Relaxed structures: LaYRu2Ge2Si4

In LaYRu2Ge2Si4, every Ru atom was replaced by Fe, Co or Os. Each began in the structure of LaYRu2Ge2Si4, and the atoms and the lattice relaxed within its symmetry.

LaYRu2Ge2Si4 (Amm2), relaxed in GAM (VASP):
{"group": "Amm2", "cell": {"a": 5.833, "b": 5.815, "c": 10.175}, "sites": [["Ge", "2a", 0, 0, 0.4299], ["Ge", "2b", 0.5, 0, 0.9098], ["La", "2b", 0.5, 0, 0.4953], ["Ru", "2a", 0, 0, 0.6662], ["Ru", "2b", 0.5, 0, 0.1545], ["Si", "8f", 0.2355, 0.2295, 0.2668], ["Y", "2a", 0, 0, 0.9914]]}

LaYFe2Ge2Si4 (Amm2), relaxed in PBEsol (our DFT code):
{"group": "Amm2", "cell": {"a": 5.816, "b": 5.808, "c": 9.789}, "sites": [["Fe", "2a", 0, 0, 0.666], ["Fe", "2b", 0.5, 0, 0.1637], ["Ge", "2a", 0, 0, 0.4343], ["Ge", "2b", 0.5, 0, 0.9322], ["La", "2b", 0.5, 0, 0.5022], ["Si", "8f", 0.2457, 0.2457, 0.2546], ["Y", "2a", 0, 0, 0.9972]]}

LaYFe2Ge2Si4 (Amm2), relaxed in GAM (VASP):
{"group": "Amm2", "cell": {"a": 5.747, "b": 5.743, "c": 9.556}, "sites": [["Fe", "2a", 0, 0, 0.6692], ["Fe", "2b", 0.5, 0, 0.1549], ["Ge", "2a", 0, 0, 0.4336], ["Ge", "2b", 0.5, 0, 0.9134], ["La", "2b", 0.5, 0, 0.5109], ["Si", "8f", 0.2402, 0.2339, 0.2576], ["Y", "2a", 0, 0, 0.0019]]}

LaYFe2Ge2Si4 (Amm2), relaxed in HSE06 (our DFT code):
{"group": "Amm2", "cell": {"a": 5.81, "b": 5.802, "c": 9.859}, "sites": [["Fe", "2a", 0, 0, 0.6675], ["Fe", "2b", 0.5, 0, 0.1656], ["Ge", "2a", 0, 0, 0.4373], ["Ge", "2b", 0.5, 0, 0.9363], ["La", "2b", 0.5, 0, 0.5005], ["Si", "8f", 0.2456, 0.2458, 0.253], ["Y", "2a", 0, 0, 0.995]]}

LaYCo2Ge2Si4 (Amm2), relaxed in PBEsol (our DFT code):
{"group": "Amm2", "cell": {"a": 5.829, "b": 5.829, "c": 9.642}, "sites": [["Co", "2a", 0, 0, 0.6668], ["Co", "2b", 0.5, 0, 0.1639], ["Ge", "2a", 0, 0, 0.4294], ["Ge", "2b", 0.5, 0, 0.9262], ["La", "2b", 0.5, 0, 0.5039], ["Si", "8f", 0.2461, 0.2456, 0.2567], ["Y", "2a", 0, 0, 0.9972]]}

LaYCo2Ge2Si4 (Amm2), relaxed in GAM (VASP):
{"group": "Amm2", "cell": {"a": 5.744, "b": 5.757, "c": 9.488}, "sites": [["Co", "2a", 0, 0, 0.6696], ["Co", "2b", 0.5, 0, 0.1548], ["Ge", "2a", 0, 0, 0.432], ["Ge", "2b", 0.5, 0, 0.9104], ["La", "2b", 0.5, 0, 0.5122], ["Si", "8f", 0.2403, 0.2335, 0.2586], ["Y", "2a", 0, 0, 0.001]]}

LaYCo2Ge2Si4 (Amm2), relaxed in HSE06 (our DFT code):
{"group": "Amm2", "cell": {"a": 5.842, "b": 5.845, "c": 9.659}, "sites": [["Co", "2a", 0, 0, 0.6681], ["Co", "2b", 0.5, 0, 0.1653], ["Ge", "2a", 0, 0, 0.4299], ["Ge", "2b", 0.5, 0, 0.927], ["La", "2b", 0.5, 0, 0.5035], ["Si", "8f", 0.246, 0.2455, 0.2561], ["Y", "2a", 0, 0, 0.996]]}

LaYOs2Ge2Si4 (Amm2), relaxed in PBEsol (our DFT code):
{"group": "Amm2", "cell": {"a": 5.994, "b": 5.985, "c": 10.047}, "sites": [["Ge", "2a", 0, 0, 0.424], ["Ge", "2b", 0.5, 0, 0.9207], ["La", "2b", 0.5, 0, 0.5008], ["Os", "2a", 0, 0, 0.6629], ["Os", "2b", 0.5, 0, 0.1593], ["Si", "8f", 0.2477, 0.2465, 0.2621], ["Y", "2a", 0, 0, 0.998]]}

LaYOs2Ge2Si4 (Amm2), relaxed in GAM (VASP):
{"group": "Amm2", "cell": {"a": 5.845, "b": 5.826, "c": 10.218}, "sites": [["Ge", "2a", 0, 0, 0.4273], ["Ge", "2b", 0.5, 0, 0.9138], ["La", "2b", 0.5, 0, 0.4933], ["Os", "2a", 0, 0, 0.6645], ["Os", "2b", 0.5, 0, 0.156], ["Si", "8f", 0.2399, 0.2352, 0.2677], ["Y", "2a", 0, 0, 0.9884]]}

LaYOs2Ge2Si4 (Amm2), relaxed in HSE06 (our DFT code):
{"group": "Amm2", "cell": {"a": 6.008, "b": 6.005, "c": 10.095}, "sites": [["Ge", "2a", 0, 0, 0.4258], ["Ge", "2b", 0.5, 0, 0.9233], ["La", "2b", 0.5, 0, 0.4998], ["Os", "2a", 0, 0, 0.6636], ["Os", "2b", 0.5, 0, 0.1605], ["Si", "8f", 0.2478, 0.2468, 0.261], ["Y", "2a", 0, 0, 0.997]]}

LaYFe2Ge2Si4 (Amm2), held on the lattice of LaYRu2Ge2Si4, relaxed in r2SCAN (our DFT code):
{"group": "Amm2", "cell": {"a": 6.0, "b": 5.984, "c": 10.107}, "sites": [["Fe", "2a", 0, 0, 0.6685], ["Fe", "2b", 0.5, 0, 0.1678], ["Ge", "2a", 0, 0, 0.4386], ["Ge", "2b", 0.5, 0, 0.9397], ["La", "2b", 0.5, 0, 0.4983], ["Si", "8f", 0.2431, 0.2441, 0.2528], ["Y", "2a", 0, 0, 0.99]]}

LaYFe2Ge2Si4 (Amm2), held on the lattice of LaYRu2Ge2Si4, relaxed in PBEsol (our DFT code):
{"group": "Amm2", "cell": {"a": 5.96, "b": 5.943, "c": 10.037}, "sites": [["Fe", "2a", 0, 0, 0.6678], ["Fe", "2b", 0.5, 0, 0.1665], ["Ge", "2a", 0, 0, 0.4375], ["Ge", "2b", 0.5, 0, 0.937], ["La", "2b", 0.5, 0, 0.4993], ["Si", "8f", 0.2455, 0.246, 0.2532], ["Y", "2a", 0, 0, 0.9933]]}

LaYFe2Ge2Si4 (Amm2), held on the lattice of LaYRu2Ge2Si4, relaxed in GAM (VASP):
{"group": "Amm2", "cell": {"a": 5.832, "b": 5.812, "c": 10.179}, "sites": [["Fe", "2a", 0, 0, 0.6681], ["Fe", "2b", 0.5, 0, 0.1611], ["Ge", "2a", 0, 0, 0.4346], ["Ge", "2b", 0.5, 0, 0.9221], ["La", "2b", 0.5, 0, 0.4991], ["Si", "8f", 0.2372, 0.2345, 0.2589], ["Y", "2a", 0, 0, 0.9937]]}

LaYFe2Ge2Si4 (Amm2), held on the lattice of LaYRu2Ge2Si4, relaxed in HSE06 (our DFT code):
{"group": "Amm2", "cell": {"a": 5.972, "b": 5.958, "c": 10.084}, "sites": [["Fe", "2a", 0, 0, 0.6697], ["Fe", "2b", 0.5, 0, 0.1685], ["Ge", "2a", 0, 0, 0.4407], ["Ge", "2b", 0.5, 0, 0.9415], ["La", "2b", 0.5, 0, 0.4973], ["Si", "8f", 0.2449, 0.2456, 0.2515], ["Y", "2a", 0, 0, 0.9906]]}
